Na3Fe3GeO8 (P2/m)

This crystal was built from Na3Cr3GeO8 (P2/m; itself made from Li3Cr3SiO8 by substitution) by replacing Cr by Fe.

Method
Structure relaxed by PBEsol in the program VASP. Relaxed separately: the machine-learned potential SevenNet-l3i5.

Computing times, on virtual CPUs of a shared server
Method | k-points | One run
PBEsol (VASP) | 7×5×6 | 2.8 min on 16 CPUs
SevenNet-l3i5 | n/a | 1.2 s on 1 CPU
One run is the wall time to compute the 15-atom cell from scratch, at fixed geometry with those k-points, plus any analysis of its bands, orbitals and charges, which differs between methods.

PBEsol often misses the gap of magnetic compounds like this one. Bulk Na3Fe3GeO8 was computed with one antiparallel order, which can lower its symmetry. At its relaxed geometry under PBEsol, the parallel order ends about 35 meV per magnetic atom higher, and no other order was tried.

Structure
The crystal is monoclinic (P2/m). Its primitive cell in extended XYZ format, in Å:
15
Lattice="0 5.1328 -0.0374 5.8327 0 0 0 -1.7566 -5.3846" pbc="T T T"
O 2.916 3.299 -1.698
O 2.916 0.078 -3.724
O 0 3.305 -1.685
O 0 0.071 -3.737
O 4.39 2.456 -3.731
O 4.39 0.92 -1.691
O 1.443 2.456 -3.731
O 1.443 0.92 -1.691
Na 0 0 0
Na 4.316 2.566 -0.019
Na 1.517 2.566 -0.019
Fe 0 1.688 -2.711
Fe 4.365 -0.878 -2.692
Fe 1.467 -0.878 -2.692
Ge 2.916 1.688 -2.711

Properties
Method | Formation energy (eV/atom) | Spin moment per atom (μB) | Volume per atom (Å³) | Bulk modulus (GPa)
PBEsol | −1.525 | 0.49 | 10.77 | n/a
SevenNet-l3i5 | n/a | n/a | 11.61 | 100

It has no band gap in PBEsol, and the states at the Fermi level are mainly Fe d. Local-orbital PBEsol in the program CP2K has no result, as it didn't converge within the allowed steps.

Stability
At 0 K, SevenNet-l3i5 finds no imaginary vibration in a supercell of 30 atoms.